Relaxed structures: AlB3N4

In AlB3N4, every B atom was replaced by P, Ga or In. Each began in the structure of AlB3N4, and the atoms and the lattice relaxed within its symmetry.

AlB3N4 (Pmm2), unstable to distortion according to a learned potential, relaxed in PBE+D3(BJ) (Quantum ESPRESSO):
{"group": "Pmm2", "cell": {"a": 2.639, "b": 6.392, "c": 4.707}, "sites": [["Al", "1b", 0, 0.5, 0.1648], ["B", "1a", 0, 0, 0.498], ["B", "1c", 0.5, 0, 0.9935], ["B", "1d", 0.5, 0.5, 0.6695], ["N", "1a", 0, 0, 0.1615], ["N", "1b", 0, 0.5, 0.804], ["N", "1c", 0.5, 0, 0.6627], ["N", "1d", 0.5, 0.5, 0.3793]]}

AlP3N4 (Pmm2), unstable to distortion according to a learned potential, relaxed in PBE+D3(BJ) (Quantum ESPRESSO):
{"group": "Pmm2", "cell": {"a": 3.471, "b": 5.702, "c": 4.583}, "sites": [["Al", "1b", 0, 0.5, 0.3546], ["N", "1a", 0, 0, 0.9787], ["N", "1b", 0, 0.5, 0.9532], ["N", "1c", 0.5, 0, 0.4844], ["N", "1d", 0.5, 0.5, 0.4945], ["P", "1a", 0, 0, 0.3587], ["P", "1c", 0.5, 0, 0.8609], ["P", "1d", 0.5, 0.5, 0.8484]]}

AlGa3N4 (Pmm2), unstable to distortion according to a learned potential, relaxed in PBE+D3(BJ) (Quantum ESPRESSO):
{"group": "Pmm2", "cell": {"a": 3.205, "b": 5.669, "c": 5.549}, "sites": [["Al", "1b", 0, 0.5, 0.1677], ["Ga", "1a", 0, 0, 0.5008], ["Ga", "1c", 0.5, 0, 0.0002], ["Ga", "1d", 0.5, 0.5, 0.6649], ["N", "1a", 0, 0, 0.1674], ["N", "1b", 0, 0.5, 0.8397], ["N", "1c", 0.5, 0, 0.6668], ["N", "1d", 0.5, 0.5, 0.3258]]}

AlIn3N4 (Pmm2), unstable to distortion according to a learned potential, relaxed in PBE+D3(BJ) (Quantum ESPRESSO):
{"group": "Pmm2", "cell": {"a": 3.48, "b": 5.287, "c": 6.179}, "sites": [["Al", "1b", 0, 0.5, 0.1707], ["In", "1a", 0, 0, 0.4902], ["In", "1c", 0.5, 0, 0.9965], ["In", "1d", 0.5, 0.5, 0.6681], ["N", "1a", 0, 0, 0.165], ["N", "1b", 0, 0.5, 0.8682], ["N", "1c", 0.5, 0, 0.6643], ["N", "1d", 0.5, 0.5, 0.3104]]}
